Relaxed structures: LaZnGe

In LaZnGe, every La atom was replaced by Ca, Ce or Lu. Each began in the structure of LaZnGe, and the atoms and the lattice relaxed within its symmetry.

LaZnGe (P63/mmc), relaxed in optB86b-vdW (VASP):
{"group": "P6_3/mmc", "cell": {"a": 4.276, "c": 8.696}, "sites": [["Ge", "2d", "1/3", "2/3", 0.75], ["La", "2a", 0, 0, 0], ["Zn", "2c", "1/3", "2/3", 0.25]]}

LaZnGe (P63/mmc), relaxed in rev-vdW-DF2 (CP2K):
{"group": "P6_3/mmc", "cell": {"a": 4.305, "c": 8.763}, "sites": [["Ge", "2d", "1/3", "2/3", 0.75], ["La", "2a", 0, 0, 0], ["Zn", "2c", "1/3", "2/3", 0.25]]}

CaZnGe (P63/mmc), relaxed in PBEsol (our DFT code):
{"group": "P6_3/mmc", "cell": {"a": 4.249, "c": 8.042}, "sites": [["Ca", "2a", 0, 0, 0], ["Ge", "2d", "1/3", "2/3", 0.75], ["Zn", "2c", "1/3", "2/3", 0.25]]}

CaZnGe (P63/mmc), relaxed in optB86b-vdW (VASP):
{"group": "P6_3/mmc", "cell": {"a": 4.295, "c": 8.059}, "sites": [["Ca", "2a", 0, 0, 0], ["Ge", "2d", "1/3", "2/3", 0.75], ["Zn", "2c", "1/3", "2/3", 0.25]]}

CeZnGe (P63/mmc), spin-polarized, relaxed in PBEsol (our DFT code):
{"group": "P6_3/mmc", "cell": {"a": 4.18, "c": 8.188}, "sites": [["Ce", "2a", 0, 0, 0], ["Ge", "2d", "1/3", "2/3", 0.75], ["Zn", "2c", "1/3", "2/3", 0.25]]}

CeZnGe (P63/mmc), spin-polarized, relaxed in optB86b-vdW (VASP):
{"group": "P6_3/mmc", "cell": {"a": 4.232, "c": 8.279}, "sites": [["Ce", "2a", 0, 0, 0], ["Ge", "2d", "1/3", "2/3", 0.75], ["Zn", "2c", "1/3", "2/3", 0.25]]}

CeZnGe (P63/mmc), spin-polarized, relaxed in r2SCAN (our DFT code) (doubtful):
{"group": "P6_3/mmc", "cell": {"a": 4.235, "c": 8.608}, "sites": [["Ce", "2a", 0, 0, 0], ["Ge", "2d", "1/3", "2/3", 0.75], ["Zn", "2c", "1/3", "2/3", 0.25]]}

CeZnGe (P63/mmc), spin-polarized, relaxed in HSE06 (our DFT code) (doubtful):
{"group": "P6_3/mmc", "cell": {"a": 4.271, "c": 8.573}, "sites": [["Ce", "2a", 0, 0, 0], ["Ge", "2d", "1/3", "2/3", 0.75], ["Zn", "2c", "1/3", "2/3", 0.25]]}

LuZnGe (P63/mmc), relaxed in optB86b-vdW (VASP):
{"group": "P6_3/mmc", "cell": {"a": 4.213, "c": 7.324}, "sites": [["Ge", "2d", "1/3", "2/3", 0.75], ["Lu", "2a", 0, 0, 0], ["Zn", "2c", "1/3", "2/3", 0.25]]}

LuZnGe (P63/mmc), relaxed in r2SCAN (our DFT code) (doubtful: it relaxed to a cell whose proportions differ from the given one's by over 8%):
{"group": "P6_3/mmc", "cell": {"a": 4.096, "c": 7.87}, "sites": [["Ge", "2d", "1/3", "2/3", 0.75], ["Lu", "2a", 0, 0, 0], ["Zn", "2c", "1/3", "2/3", 0.25]]}

LuZnGe (P63/mmc), relaxed in OFR2 (VASP) (doubtful: it relaxed to a cell whose proportions differ from the given one's by over 8%):
{"group": "P6_3/mmc", "cell": {"a": 4.076, "c": 7.775}, "sites": [["Ge", "2d", "1/3", "2/3", 0.75], ["Lu", "2a", 0, 0, 0], ["Zn", "2c", "1/3", "2/3", 0.25]]}

LuZnGe (P63/mmc), relaxed in HSE06 (our DFT code) (doubtful: it relaxed to a cell whose proportions differ from the given one's by over 8%):
{"group": "P6_3/mmc", "cell": {"a": 4.136, "c": 7.897}, "sites": [["Ge", "2d", "1/3", "2/3", 0.75], ["Lu", "2a", 0, 0, 0], ["Zn", "2c", "1/3", "2/3", 0.25]]}

LuZnGe (P63/mmc), relaxed in rev-vdW-DF2 (CP2K):
{"group": "P6_3/mmc", "cell": {"a": 4.228, "c": 7.324}, "sites": [["Ge", "2d", "1/3", "2/3", 0.75], ["Lu", "2a", 0, 0, 0], ["Zn", "2c", "1/3", "2/3", 0.25]]}

LuZnGe (P63/mmc), held on the lattice of LaZnGe, relaxed in PBEsol (our DFT code):
{"group": "P6_3/mmc", "cell": {"a": 4.231, "c": 8.646}, "sites": [["Ge", "2d", "1/3", "2/3", 0.75], ["Lu", "2a", 0, 0, 0], ["Zn", "2c", "1/3", "2/3", 0.25]]}

LuZnGe (P63/mmc), held on the lattice of LaZnGe, relaxed in optB86b-vdW (VASP):
{"group": "P6_3/mmc", "cell": {"a": 4.276, "c": 8.696}, "sites": [["Ge", "2d", "1/3", "2/3", 0.75], ["Lu", "2a", 0, 0, 0], ["Zn", "2c", "1/3", "2/3", 0.25]]}

LuZnGe (P63/mmc), held on the lattice of LaZnGe, relaxed in r2SCAN (our DFT code):
{"group": "P6_3/mmc", "cell": {"a": 4.255, "c": 8.855}, "sites": [["Ge", "2d", "1/3", "2/3", 0.75], ["Lu", "2a", 0, 0, 0], ["Zn", "2c", "1/3", "2/3", 0.25]]}

LuZnGe (P63/mmc), held on the lattice of LaZnGe, relaxed in OFR2 (VASP):
{"group": "P6_3/mmc", "cell": {"a": 4.225, "c": 8.718}, "sites": [["Ge", "2d", "1/3", "2/3", 0.75], ["Lu", "2a", 0, 0, 0], ["Zn", "2c", "1/3", "2/3", 0.25]]}

LuZnGe (P63/mmc), held on the lattice of LaZnGe, relaxed in HSE06 (our DFT code):
{"group": "P6_3/mmc", "cell": {"a": 4.278, "c": 8.802}, "sites": [["Ge", "2d", "1/3", "2/3", 0.75], ["Lu", "2a", 0, 0, 0], ["Zn", "2c", "1/3", "2/3", 0.25]]}
